Relaxed structures: Pt2Al3

In Pt2Al3, one Pt atom in 12 was replaced by Li or Bi. All runs used one cell of 30 atoms, in which the atoms and the lattice relaxed.

Pt2Al3 (P-3m1), relaxed in r2SCAN+SOC:
{"group": "P-3m1", "cell": {"a": 4.204, "c": 5.189}, "sites": [["Al", "1a", 0, 0, 0], ["Al", "2d", "1/3", "2/3", 0.3533], ["Pt", "2d", "1/3", "2/3", 0.8347]]}

Li substituting for Pt in Pt2Al3 (P-3m1), 1 in 12, relaxed in r2SCAN:
{"group": "P31m", "cell": {"a": 7.309, "c": 10.363}, "sites": [["Al", "1a", 0, 0, 0.1786], ["Al", "1a", 0, 0, 0.6771], ["Al", "2b", "1/3", "2/3", 0.1747], ["Al", "2b", "1/3", "2/3", 0.6727], ["Al", "3c", 0, 0.3329, 0.3218], ["Al", "3c", 0, 0.346, 0.8213], ["Al", "3c", 0, 0.6606, 0.0126], ["Al", "3c", 0, 0.6663, 0.4985], ["Li", "1a", 0, 0, 0.9348], ["Pt", "1a", 0, 0, 0.4174], ["Pt", "2b", "1/3", "2/3", 0.4146], ["Pt", "2b", "1/3", "2/3", 0.9143], ["Pt", "3c", 0, 0.3244, 0.077], ["Pt", "3c", 0, 0.3331, 0.5819]]}

Li substituting for Pt in Pt2Al3 (P-3m1), 1 in 12, relaxed in PBEsol:
{"group": "P31m", "cell": {"a": 7.297, "c": 10.348}, "sites": [["Al", "1a", 0, 0, 0.1787], ["Al", "1a", 0, 0, 0.6781], ["Al", "2b", "1/3", "2/3", 0.1751], ["Al", "2b", "1/3", "2/3", 0.6732], ["Al", "3c", 0, 0.3337, 0.4986], ["Al", "3c", 0, 0.3386, 0.0114], ["Al", "3c", 0, 0.6556, 0.8213], ["Al", "3c", 0, 0.6671, 0.3216], ["Li", "1a", 0, 0, 0.9348], ["Pt", "1a", 0, 0, 0.4183], ["Pt", "2b", "1/3", "2/3", 0.4156], ["Pt", "2b", "1/3", "2/3", 0.9153], ["Pt", "3c", 0, 0.6669, 0.5811], ["Pt", "3c", 0, 0.6751, 0.0766]]}

Bi substituting for Pt in Pt2Al3 (P-3m1), 1 in 12, relaxed in r2SCAN:
{"group": "P31m", "cell": {"a": 7.395, "c": 10.497}, "sites": [["Al", "1a", 0, 0, 0.1822], ["Al", "1a", 0, 0, 0.6456], ["Al", "2b", "1/3", "2/3", 0.178], ["Al", "2b", "1/3", "2/3", 0.6688], ["Al", "3c", 0, 0.3343, 0.4955], ["Al", "3c", 0, 0.3458, 0.0275], ["Al", "3c", 0, 0.6118, 0.8178], ["Al", "3c", 0, 0.6665, 0.3255], ["Bi", "1a", 0, 0, 0.896], ["Pt", "1a", 0, 0, 0.4126], ["Pt", "2b", "1/3", "2/3", 0.4148], ["Pt", "2b", "1/3", "2/3", 0.9166], ["Pt", "3c", 0, 0.6637, 0.5828], ["Pt", "3c", 0, 0.6729, 0.0867]]}

Bi substituting for Pt in Pt2Al3 (P-3m1), 1 in 12, relaxed in PBEsol:
{"group": "P31m", "cell": {"a": 7.38, "c": 10.489}, "sites": [["Al", "1a", 0, 0, 0.3541], ["Al", "1a", 0, 0, 0.8185], ["Al", "2b", "1/3", "2/3", 0.3307], ["Al", "2b", "1/3", "2/3", 0.8215], ["Al", "3c", 0, 0.334, 0.5046], ["Al", "3c", 0, 0.3445, 0.9723], ["Al", "3c", 0, 0.6127, 0.1821], ["Al", "3c", 0, 0.6662, 0.6749], ["Bi", "1a", 0, 0, 0.1046], ["Pt", "1a", 0, 0, 0.5873], ["Pt", "2b", "1/3", "2/3", 0.0822], ["Pt", "2b", "1/3", "2/3", 0.5842], ["Pt", "3c", 0, 0.6632, 0.4183], ["Pt", "3c", 0, 0.6718, 0.914]]}

Bi substituting for Pt in Pt2Al3 (P-3m1), 1 in 12, relaxed in r2SCAN+SOC:
{"group": "P31m", "cell": {"a": 7.374, "c": 10.519}, "sites": [["Al", "1a", 0, 0, 0.1803], ["Al", "1a", 0, 0, 0.643], ["Al", "2b", "1/3", "2/3", 0.1791], ["Al", "2b", "1/3", "2/3", 0.6692], ["Al", "3c", 0, 0.3336, 0.3256], ["Al", "3c", 0, 0.389, 0.818], ["Al", "3c", 0, 0.6578, 0.0283], ["Al", "3c", 0, 0.6661, 0.4952], ["Bi", "1a", 0, 0, 0.8899], ["Pt", "1a", 0, 0, 0.4113], ["Pt", "2b", "1/3", "2/3", 0.4157], ["Pt", "2b", "1/3", "2/3", 0.9175], ["Pt", "3c", 0, 0.3306, 0.0878], ["Pt", "3c", 0, 0.3374, 0.5826]]}
